Relaxed structures: CuInGe2O6

In CuInGe2O6, one Cu atom in 4 was replaced by Cd or Pb. All runs used one cell of 40 atoms, in which the atoms and the lattice relaxed.

Cd substituting for Cu in CuInGe2O6 (R3), 1 in 4, relaxed in r2SCAN (VASP):
{"group": "R3", "cell": {"a": 10.409, "c": 13.282}, "sites": [["Cd", "3a", 0, 0, 0.2614], ["Cu", "9b", 0.1668, 0.3346, 0.5887], ["Ge", "3a", 0, 0, 0.0029], ["Ge", "3a", 0, 0, 0.5058], ["Ge", "9b", 0.0037, 0.5012, 0.5016], ["Ge", "9b", 0.1694, 0.83, 0.3358], ["In", "3a", 0, 0, 0.7825], ["In", "9b", 0.1665, 0.8313, 0.1115], ["O", "9b", 0.0028, 0.6999, 0.7442], ["O", "9b", 0.004, 0.1968, 0.7433], ["O", "9b", 0.0051, 0.7945, 0.2415], ["O", "9b", 0.0069, 0.3067, 0.2401], ["O", "9b", 0.0275, 0.8675, 0.9095], ["O", "9b", 0.0289, 0.1635, 0.4062], ["O", "9b", 0.165, 0.029, 0.0823], ["O", "9b", 0.1714, 0.1388, 0.574]]}

Cd substituting for Cu in CuInGe2O6 (R3), 1 in 4, relaxed in PBEsol (VASP):
{"group": "R3", "cell": {"a": 10.417, "c": 13.335}, "sites": [["Cd", "3a", 0, 0, 0.2629], ["Cu", "9b", 0.1668, 0.3346, 0.5884], ["Ge", "3a", 0, 0, 0.0037], ["Ge", "3a", 0, 0, 0.5067], ["Ge", "9b", 0.0036, 0.5012, 0.5018], ["Ge", "9b", 0.1695, 0.8299, 0.3368], ["In", "3a", 0, 0, 0.7841], ["In", "9b", 0.1666, 0.8313, 0.1132], ["O", "9b", 0.0036, 0.6991, 0.7435], ["O", "9b", 0.0053, 0.1962, 0.7424], ["O", "9b", 0.0058, 0.7964, 0.2411], ["O", "9b", 0.0075, 0.3106, 0.2396], ["O", "9b", 0.0238, 0.8644, 0.9091], ["O", "9b", 0.0277, 0.1631, 0.4056], ["O", "9b", 0.1657, 0.0283, 0.0818], ["O", "9b", 0.1718, 0.1424, 0.5739]]}

Pb substituting for Cu in CuInGe2O6 (R3), 1 in 4, relaxed in r2SCAN (VASP):
{"group": "R3", "cell": {"a": 10.475, "c": 13.347}, "sites": [["Cu", "9b", 0.1653, 0.3339, 0.5891], ["Ge", "3a", 0, 0, 0.0015], ["Ge", "3a", 0, 0, 0.5073], ["Ge", "9b", 0.0073, 0.5041, 0.5015], ["Ge", "9b", 0.1695, 0.8275, 0.3365], ["In", "3a", 0, 0, 0.782], ["In", "9b", 0.1663, 0.8302, 0.1126], ["O", "9b", 0.0037, 0.7014, 0.7439], ["O", "9b", 0.0044, 0.1962, 0.7431], ["O", "9b", 0.0051, 0.7786, 0.2415], ["O", "9b", 0.0065, 0.304, 0.2398], ["O", "9b", 0.0253, 0.8685, 0.9084], ["O", "9b", 0.0312, 0.1669, 0.4084], ["O", "9b", 0.1649, 0.0281, 0.0811], ["O", "9b", 0.1688, 0.1365, 0.5747], ["Pb", "3a", 0, 0, 0.2556]]}

Pb substituting for Cu in CuInGe2O6 (R3), 1 in 4, relaxed in PBEsol (VASP):
{"group": "R3", "cell": {"a": 10.485, "c": 13.393}, "sites": [["Cu", "9b", 0.1652, 0.334, 0.5889], ["Ge", "3a", 0, 0, 0.0025], ["Ge", "3a", 0, 0, 0.5079], ["Ge", "9b", 0.0073, 0.5042, 0.502], ["Ge", "9b", 0.1695, 0.827, 0.3374], ["In", "3a", 0, 0, 0.7835], ["In", "9b", 0.1665, 0.8302, 0.114], ["O", "9b", 0.0047, 0.7008, 0.7432], ["O", "9b", 0.0057, 0.1955, 0.742], ["O", "9b", 0.0058, 0.7796, 0.2413], ["O", "9b", 0.0069, 0.3083, 0.2393], ["O", "9b", 0.0212, 0.8651, 0.9082], ["O", "9b", 0.0301, 0.1665, 0.4075], ["O", "9b", 0.1649, 0.027, 0.0815], ["O", "9b", 0.1688, 0.1404, 0.5743], ["Pb", "3a", 0, 0, 0.2559]]}
